VNb2TaSe8 (Cmmm)

VNb2TaSe8 was derived from VNb2TaO8 (Cmmm; itself made from NbO2 by substitution) by replacing O by Se.

Method
The geometry is from PBE (VASP, 520 eV cutoff) under symmetry constraints. Single-point runs followed with the hybrid HSE06 (VASP) and r2SCAN (VASP).

Computing times, on virtual CPUs of a shared server
Method | k-points | One run
PBE (VASP) | 6×6×5 | 3.3 min on 12 CPUs
r2SCAN (VASP) | 6×6×5 | 8.7 min on 8 CPUs
HSE06 (VASP) | 3×3×3 | 24 min on 16 CPUs
One run is the wall time to compute the 12-atom cell from scratch, at fixed geometry with those k-points, plus any analysis of its bands, orbitals and charges, which differs between methods.

A machine-learned potential finds that this structure, once disturbed, distorts and gains at least 27 meV per atom. The density of states is a broadened average over interpolated bands, and can be 20% or more from the value at the Fermi level itself. The spins were started parallel, and another order may lie lower.

Structure
The crystal is orthorhombic (Cmmm). Its primitive cell in POSCAR format:
VNb2TaSe8
1.0
4.4542 0 4.4466
4.4542 0 -4.4466
0 7.0305 0
Se V Nb Ta
8 1 2 1
Direct
0.2978 0.7022 0.7536
0.7858 0.7858 0
0.7022 0.2978 0.7536
0.2142 0.2142 0
0.2978 0.7022 0.2464
0.7972 0.7972 0.5
0.7022 0.2978 0.2464
0.2028 0.2028 0.5
0.5 0.5 0
0 0 0.7671
0 0 0.2329
0.5 0.5 0.5

Properties
Property | Method and value
Formation energy (eV/atom) | PBE gives −0.616
Spin moment per atom (μB) | PBE gives 0.14, HSE06 gives 0.23, r2SCAN gives 0.25
Volume per atom (Å³) | PBE gives 23.21
Density of states within 0.4 eV of E_F (states/eV per atom) | PBE gives 0.63, r2SCAN gives 0.51

It has no band gap in PBE, and the states at the Fermi level are mainly V d, Nb d and Se p.